Crystal record: RuPdNi2Ge2 (P4mm)

RuPdNi2Ge2 was modelled from RhPdNi2Ge2 (P4mm) by replacing Rh by Ru.

How was it computed?
Our DFT code relaxed the cell in r2SCAN, with our DFT code's soft PAW datasets, plane waves to 500 eV, Gaussian smearing of 0.1 eV. A copy was also relaxed with the hybrid HSE06 (our DFT code).

Computing times, on virtual CPUs of a shared Intel Xeon server
Method | k-points | One run
r2SCAN (our DFT code) | 10×10×6 | 2.2 min on 1 CPU
MS1 (VASP) | 10×10×6 | not given
r2SCAN+rVV10 (our DFT code) | 10×10×6 | 1.9 min on 1 CPU
HSE06 (our DFT code) | 8×8×5 | 2.5 min on 4 CPUs
HSE03 (our DFT code) | 8×8×5 | 2.4 min on 4 CPUs
One run is the wall time to compute the 6-atom cell from scratch, at fixed geometry with those k-points, plus any analysis of its bands, orbitals and charges, which differs between methods.

The properties listed below are for a state with no moment on Ni. The plasma energy is the unscreened one, from the bands' slopes on the Fermi surface, which was sampled on a fine grid of its own, and not on the k-mesh. It is not the plasmon's energy, which is shifted by transitions between bands. Among metals that have been measured, Drude fits to optical data mostly come within 10% of such values for simple and noble metals. They are up to about 40% lower for transition metals and their compounds, and lower still for strongly correlated ones. The mean over directions is a root mean square. The resistivity is only the part that phonons cause in a perfect, ordered crystal, by the Boltzmann equation with harmonic phonons and no thermal expansion. In tests, half of 74 compounds measured 1.1 to 2 times r2SCAN's value, or 1.2 to 2.1 times PBEsol's, in part from their defects. A quarter measured more, carbides often several times as much, and a few about a third less than was computed. The mean over directions is the inverse of the mean conductivity, and is near a polycrystal's value. HSE06 tends to make a metal's bands too wide and its moments too large, so a GGA is often nearer to measurement.

Where are the atoms?
The crystal is tetragonal (P4mm). Its primitive cell in JSON:
{"lattice_angstrom": [[3.5584, 0.0, 0.0], [0.0, 3.5584, 0.0], [0.0, 0.0, 6.2285]], "species": ["Ni", "Ni", "Ge", "Ge", "Ru", "Pd"], "fractional": [[0.5, 0.0, 0.0006], [0.0, 0.5, 0.0006], [0.0, 0.0, 0.748], [0.5, 0.5, 0.2506], [0.0, 0.0, 0.3562], [0.5, 0.5, 0.645]]}

What does the calculation predict?
Method | Formation energy (eV/atom) | Volume per atom (Å³) | Resistivity from phonons at 300 K (mean over directions), in μΩ cm | Drude plasma energy (mean over directions), in eV
r2SCAN | −0.279 | 13.14 | 67.2 | 2.53
HSE06 | −0.378 | 13.00 | n/a | n/a

It has no band gap in r2SCAN, and the states at the Fermi level are mainly Ru d and Ni d. It has none in HSE06 or HSE03 either.

What is known of its stability?
At 0 K, r2SCAN finds no imaginary vibration in a supercell of 192 atoms.